Monoclinic AsGaNP from first principles

AsGaNP was modelled from InGaNP (Pm; itself made from GaN by substitution) by replacing In by As.

How was it computed?
Structure relaxed by PBEsol in our DFT code. Relaxed separately: the machine-learned potential PET-MAD-S 1.6 and r2SCAN (our DFT code).

Computing times, on virtual CPUs of a shared Intel Xeon (Granite Rapids) server
Method | k-points | One run
PBEsol (our DFT code) | 6×10×6 | 2.7 min on 1 CPU
r2SCAN (our DFT code) | 6×10×6 | 2.2 min on 2 CPUs
HSE06 (our DFT code) | 4×6×3 | 4.3 min on 2 CPUs
PET-MAD-S 1.6 | n/a | under 1 s on 1 CPU
One run is the wall time to compute the 8-atom cell from scratch, at fixed geometry with those k-points, plus any analysis of its bands, orbitals and charges, which differs between methods.

A machine-learned potential finds that this structure, once disturbed, distorts and gains at least 17 meV per atom. The density of states is a broadened average over interpolated bands, and can be 20% or more from the value at the Fermi level itself. The formation energy's elemental references include orthorhombic P.

Where are the atoms?
The crystal is monoclinic (Pm). Its primitive cell in extended XYZ format, in Å:
8
Lattice="6.0707 0 0.3082 0 3.5294 0 0.327 0 6.1296" pbc="T T T"
N 1.179 0 4.234
N 3.515 0 2.022
P 0.774 1.765 1.25
P 4.28 1.765 4.918
Ga 0.567 1.765 5.054
Ga 3.113 0 3.922
As 3.193 1.765 1.24
As 5.934 0 2.956

What is known of its stability?
At 0 K, PET-MAD-S 1.6 finds it unstable, with imaginary vibration in a supercell of 64 atoms (down to 106i cm⁻¹). In PBEsol it is unstable against its elements.

What does the calculation predict?
Method | Formation energy (eV/atom) | Volume per atom (Å³) | Bulk modulus (GPa) | Density of states at E_F (states/eV per atom)
PBEsol | 0.164 | 16.37 | n/a | 0.20
PET-MAD-S 1.6 | 0.158 | 16.57 | 80 | n/a
r2SCAN | 0.191 | 16.74 | n/a | 0.22

It has no band gap in PBEsol. Local-orbital PBEsol in the program CP2K has no result, as it failed a test of convergence.